Relaxed structures: BaTi2As2O

In BaTi2As2O, one O atom in 4 was replaced by N, F or Cl. All runs used one cell of 24 atoms, in which the atoms and the lattice relaxed.

N substituting for O in BaTi2As2O (P4/mmm), 1 in 4, relaxed in PBEsol (Quantum ESPRESSO):
{"group": "I4/mmm", "cell": {"a": 8.04, "c": 14.321}, "sites": [["As", "16m", 0.2484, 0.2484, 0.3771], ["Ba", "4d", 0, 0.5, 0.25], ["Ba", "4e", 0, 0, 0.2456], ["N", "2a", 0, 0, 0], ["O", "2b", 0, 0, 0.5], ["O", "4c", 0, 0.5, 0], ["Ti", "8i", 0, 0.2467, 0], ["Ti", "8j", 0, 0.2503, 0.5]]}

F substituting for O in BaTi2As2O (P4/mmm), 1 in 4, relaxed in PBEsol (Quantum ESPRESSO):
{"group": "I4/mmm", "cell": {"a": 8.062, "c": 14.475}, "sites": [["As", "16m", 0.2478, 0.2478, 0.1213], ["Ba", "4d", 0, 0.5, 0.25], ["Ba", "4e", 0, 0, 0.2528], ["F", "2a", 0, 0, 0], ["O", "2b", 0, 0, 0.5], ["O", "4c", 0, 0.5, 0], ["Ti", "8i", 0, 0.261, 0], ["Ti", "8j", 0, 0.2475, 0.5]]}

Cl substituting for O in BaTi2As2O (P4/mmm), 1 in 4, relaxed in PBEsol (Quantum ESPRESSO):
{"group": "I4mm", "cell": {"a": 8.164, "c": 14.419}, "sites": [["As", "8c", 0.2403, 0.2403, 0.6314], ["As", "8c", 0.243, 0.243, 0.3727], ["Ba", "2a", 0, 0, 0.5008], ["Ba", "2a", 0, 0, 0.9795], ["Ba", "4b", 0, 0.5, 0.0099], ["Cl", "2a", 0, 0, 0.188], ["O", "2a", 0, 0, 0.7696], ["O", "4b", 0, 0.5, 0.2454], ["Ti", "8d", 0, 0.2462, 0.754], ["Ti", "8d", 0, 0.2643, 0.2538]]}
